Trigonal CdCu2O3 from first principles

This crystal was modelled from CdZn2O3 (P3m1; itself made from ZnO by substitution) by replacing Zn by Cu.

Method
PBEsol: plane-wave DFT (VASP), gave the structure
MACE-MPA-0: machine-learned potential, relaxed for itself

Computing times, on virtual CPUs of a shared server
Method | k-points | One run
PBEsol (VASP) | 10×10×2 | 4 min on 6 CPUs
MACE-MPA-0 | n/a | under 1 s on 1 CPU
One run is the wall time to compute the 12-atom cell from scratch, at fixed geometry with those k-points, plus any analysis of its bands, orbitals and charges, which differs between methods.

PBEsol often misses the gap of magnetic compounds like this one. The spins were started parallel, and another order may lie lower.

Structure
data_CdCu2O3
_symmetry_space_group_name_H-M 'P3m1'
_symmetry_Int_Tables_number 156
_cell_length_a 3.269
_cell_length_b 3.269
_cell_length_c 16.29
_cell_angle_alpha 90
_cell_angle_beta 90
_cell_angle_gamma 120
loop_
_atom_site_label
_atom_site_fract_x
_atom_site_fract_y
_atom_site_fract_z
O1 0.3333 0.6667 0.0117
O2 0.6667 0.3333 0.2111
O3 0 0 0.4069
O4 0.3333 0.6667 0.5581
O5 0.6667 0.3333 0.7083
O6 0 0 0.8589
Cu1 0 0 0.9788
Cu2 0 0 0.5241
Cu3 0.3333 0.6667 0.6763
Cu4 0.6667 0.3333 0.8271
Cd1 0.3333 0.6667 0.1462
Cd2 0.6667 0.3333 0.3423

Properties
Formation energy (eV/atom): PBEsol gives −0.598, MACE-MPA-0 gives −0.702
Spin moment per atom (μB): PBEsol gives 0.07
Volume per atom (Å³): PBEsol gives 12.56, MACE-MPA-0 gives 13.22
Bulk modulus (GPa): MACE-MPA-0 gives 109

It has no band gap in PBEsol, and the states at the Fermi level are mainly Cu d and O p. In GPAW, PBEsol converged to another spin state.

Stability
At 0 K, MACE-MPA-0 finds no imaginary vibration in a supercell of 48 atoms.